Relaxed structures: Ti2V2Cu

In Ti2V2Cu, a fraction x of the Cu atoms was replaced by Cr. Every composition used one cell of 15 atoms with 3 of these sites, and the atoms and the lattice relaxed.

Ti2V2Cu (Fmmm), relaxed in HSE06:
{"group": "Fmmm", "cell": {"a": 4.272, "b": 4.274, "c": 15.744}, "sites": [["Cu", "4a", 0, 0, 0], ["Ti", "8i", 0, 0, 0.3938], ["V", "8i", 0, 0, 0.2075]]}

Ti6V6CrCu2 (Fmmm), relaxed in PBEsol:
{"group": "Fmmm", "cell": {"a": 4.289, "b": 12.855, "c": 15.123}, "sites": [["Cr", "4a", 0, 0, 0], ["Cu", "8h", 0, 0.1673, 0.5], ["Ti", "8i", 0, 0, 0.4004], ["Ti", "16m", 0, 0.1624, 0.1003], ["V", "8i", 0, 0, 0.2062], ["V", "16m", 0, 0.1669, 0.2919]]}

Ti6V6CrCu2 (Fmmm), relaxed in HSE06:
{"group": "Fmmm", "cell": {"a": 4.322, "b": 13.033, "c": 15.183}, "sites": [["Cr", "4a", 0, 0, 0], ["Cu", "8h", 0, 0.1685, 0.5], ["Ti", "8i", 0, 0, 0.4006], ["Ti", "16m", 0, 0.1604, 0.1021], ["V", "8i", 0, 0, 0.208], ["V", "16m", 0, 0.1666, 0.2887]]}

Ti6V6Cr2Cu (Fmmm), spin-polarized, relaxed in PBEsol:
{"group": "Fmmm", "cell": {"a": 4.325, "b": 12.764, "c": 15.108}, "sites": [["Cr", "8h", 0, 0.1668, 0.5], ["Cu", "4a", 0, 0, 0], ["Ti", "8i", 0, 0, 0.4004], ["Ti", "16m", 0, 0.1718, 0.0979], ["V", "8i", 0, 0, 0.2107], ["V", "16m", 0, 0.1665, 0.2927]]}

Ti2V2Cr (Fmmm), relaxed in r2SCAN:
{"group": "Fmmm", "cell": {"a": 4.354, "b": 4.356, "c": 15.157}, "sites": [["Cr", "4a", 0, 0, 0], ["Ti", "8i", 0, 0, 0.4047], ["V", "8i", 0, 0, 0.2131]]}

Ti2V2Cr (Fmmm), relaxed in PBEsol:
{"group": "Fmmm", "cell": {"a": 4.29, "b": 4.291, "c": 15.122}, "sites": [["Cr", "4a", 0, 0, 0], ["Ti", "8i", 0, 0, 0.4041], ["V", "8i", 0, 0, 0.2107]]}

Ti2V2Cr (Fmmm), relaxed in HSE06:
{"group": "Fmmm", "cell": {"a": 4.378, "b": 4.38, "c": 14.934}, "sites": [["Cr", "4a", 0, 0, 0], ["Ti", "8i", 0, 0, 0.4064], ["V", "8i", 0, 0, 0.2157]]}
